Relaxed structures: TiMo

Shear strain was applied to TiMo between [100] and [010]. The strain is the decrease of the right angle between them, in hundredths of a radian. Indices refer to the conventional cell of the ordered crystal (Cmmm). On the cubic axes of the simpler crystal in which Ti and Mo aren't told apart, [010] is of the type <110> and [100] is of the type <100>. Only the atoms relaxed in the strained cells.

TiMo (Cmmm), relaxed in PBEsol (our DFT code):
{"group": "Cmmm", "cell": {"a": 3.132, "b": 4.627, "c": 4.249}, "sites": [["Mo", "2c", 0, 0.5, 0.5], ["Ti", "2a", 0, 0, 0]]}

TiMo (Cmmm), +1.12% shear strain between [100] and [010], relaxed in PBEsol (our DFT code):
{"group": "P2/m", "cell": {"a": 2.779, "b": 4.249, "c": 2.808, "beta": 111.81}, "sites": [["Mo", "1h", 0.5, 0.5, 0.5], ["Ti", "1a", 0, 0, 0]]}

TiMo (Cmmm), +1.12% shear strain between [100] and [010], relaxed in LDA (Quantum ESPRESSO):
{"group": "P2/m", "cell": {"a": 2.764, "b": 4.193, "c": 2.793, "beta": 112.23}, "sites": [["Mo", "1h", 0.5, 0.5, 0.5], ["Ti", "1a", 0, 0, 0]]}

TiMo (Cmmm), +2.25% shear strain between [100] and [010], relaxed in PBEsol (our DFT code):
{"group": "P2/m", "cell": {"a": 2.765, "b": 4.249, "c": 2.823, "beta": 111.82}, "sites": [["Mo", "1h", 0.5, 0.5, 0.5], ["Ti", "1a", 0, 0, 0]]}

TiMo (Cmmm), +2.25% shear strain between [100] and [010], relaxed in LDA (Quantum ESPRESSO):
{"group": "P2/m", "cell": {"a": 2.75, "b": 4.193, "c": 2.807, "beta": 112.24}, "sites": [["Mo", "1h", 0.5, 0.5, 0.5], ["Ti", "1a", 0, 0, 0]]}

TiMo (Cmmm), +3.38% shear strain between [100] and [010], relaxed in PBEsol (our DFT code):
{"group": "P2/m", "cell": {"a": 2.75, "b": 4.249, "c": 2.838, "beta": 111.82}, "sites": [["Mo", "1h", 0.5, 0.5, 0.5], ["Ti", "1a", 0, 0, 0]]}

TiMo (Cmmm), +3.38% shear strain between [100] and [010], relaxed in LDA (Quantum ESPRESSO):
{"group": "P2/m", "cell": {"a": 2.735, "b": 4.193, "c": 2.822, "beta": 112.24}, "sites": [["Mo", "1h", 0.5, 0.5, 0.5], ["Ti", "1a", 0, 0, 0]]}

TiMo (Cmmm), +3.38% shear strain between [100] and [010], relaxed in r2SCAN (our DFT code):
{"group": "P2/m", "cell": {"a": 2.778, "b": 4.266, "c": 2.866, "beta": 111.45}, "sites": [["Mo", "1h", 0.5, 0.5, 0.5], ["Ti", "1a", 0, 0, 0]]}
